GeSi5P2N6 (Pm)

This crystal was built from GeSi5N8 (Pm; itself made from Si3N4 by substitution) by replacing 25% of the N by P in an ordered pattern.

How was it computed?
The geometry is from PBE (VASP, 520 eV cutoff) under symmetry constraints. Values from the machine-learned potential PET-OMat-S follow a separate relaxation.

Computing times, on virtual CPUs of a shared server
Method | k-points | One run
PBE (VASP) | 5×11×5 | 2 min on 6 CPUs
PET-OMat-S | n/a | under 1 s on 1 CPU
One run is the wall time to compute the 14-atom cell from scratch, at fixed geometry with those k-points, plus any analysis of its bands, orbitals and charges, which differs between methods.

The density of states is a broadened average over interpolated bands, and can be 20% or more from the value at the Fermi level itself. The formation energy's elemental references include orthorhombic P.

Where are the atoms?
data_GeSi5P2N6
_symmetry_space_group_name_H-M 'Pm'
_symmetry_Int_Tables_number 6
_cell_length_a 8.543
_cell_length_b 2.979
_cell_length_c 8.561
_cell_angle_alpha 90
_cell_angle_beta 119.45
_cell_angle_gamma 90
loop_
_atom_site_label
_atom_site_fract_x
_atom_site_fract_y
_atom_site_fract_z
P1 0.6653 0 0.3357
P2 0.3231 0.5 0.6555
N1 0.0288 0 0.7291
N2 0.7349 0.5 0.6991
N3 0.3014 0.5 0.0221
N4 0.707 0 0.9909
N5 0.9754 0.5 0.2791
N6 0.2665 0 0.2889
Si1 0.793 0 0.6335
Si2 0.155 0.5 0.7877
Si3 0.8466 0 0.2202
Si4 0.3678 0 0.1519
Si5 0.2077 0.5 0.3596
Ge1 0.6275 0.5 0.8467

What is known of its stability?
At 0 K, PET-OMat-S finds it unstable, with imaginary vibration in a supercell of 56 atoms (down to 251i cm⁻¹).

What does the calculation predict?
Formation energy (eV/atom): PBE gives −0.519, PET-OMat-S gives −0.599
Volume per atom (Å³): PBE gives 13.55, PET-OMat-S gives 13.50
Bulk modulus (GPa): PET-OMat-S gives 146
Density of states within 0.4 eV of E_F (states/eV per atom): PBE gives 0.20

It has no band gap in PBE.